Relaxed structures: CdZnS2

One point defect at a time was put into CdZnS2: S vacancy (next to 4 Zn); Cd vacancy (site 2 of 2). The perfect cell has 32 atoms. Its lattice was held, and the atoms relaxed.

A neutral S vacancy (next to 4 Zn) in CdZnS2 (R3m), 32-atom cell, relaxed in PBEsol (VASP):
31
Lattice="-3.9376 -6.8202 0 -3.9376 6.8202 0 3.9376 2.2734 -13.073" pbc="T T T"
Cd -0.034 2.252 -13.035
Cd -1.948 5.694 -13.042
Cd -1.909 -1.001 -12.935
Cd -3.789 2.255 -12.935
S 0.029 -2.258 -12.004
S 2.01 1.168 -12.025
S 0.049 4.564 -12.025
S -1.861 1.197 -11.726
Zn 2.371 0.972 -9.796
Zn 0.061 4.975 -9.796
Zn -0.041 -2.299 -9.706
Zn -1.515 1.397 -9.287
S -1.978 5.676 -8.973
S -1.911 -1.094 -8.928
S -3.87 2.299 -8.928
Zn -0.291 2.104 -7.184
Zn -2.087 -1.211 -6.597
Zn -4.059 2.206 -6.597
Zn -2.005 5.661 -6.606
S 1.777 1.126 -6.058
S -0.104 4.384 -6.058
S -2.119 1.048 -5.877
S -4.001 4.508 -5.935
Cd -3.988 -2.333 -3.538
Cd -5.982 1.12 -3.538
Cd -2.004 1.115 -3.364
Cd -3.951 4.537 -3.423
S -2.009 -3.435 -2.467
S -4.023 -0.051 -2.459
S -0.008 -0.02 -2.368
S -1.988 3.41 -2.368

A neutral Cd vacancy (site 2 of 2) in CdZnS2 (R3m), 32-atom cell, relaxed in PBEsol (VASP):
{"group": "R3m", "cell": {"a": 7.875, "c": 39.219}, "sites": [["Cd", "3a", 0, 0, 0.9202], ["Cd", "9b", 0.0113, 0.5056, 0.4964], ["Cd", "9b", 0.1748, 0.3496, 0.2529], ["S", "3a", 0, 0, 0.14], ["S", "3a", 0, 0, 0.3953], ["S", "3a", 0, 0, 0.5559], ["S", "3a", 0, 0, 0.9849], ["S", "9b", 0.0013, 0.5007, 0.3965], ["S", "9b", 0.0285, 0.5142, 0.1412], ["S", "9b", 0.1671, 0.3342, 0.3177], ["S", "9b", 0.1679, 0.3358, 0.8946], ["Zn", "3a", 0, 0, 0.0807], ["Zn", "3a", 0, 0, 0.3359], ["Zn", "9b", 0.001, 0.5005, 0.3368], ["Zn", "9b", 0.0026, 0.5013, 0.0827]]}
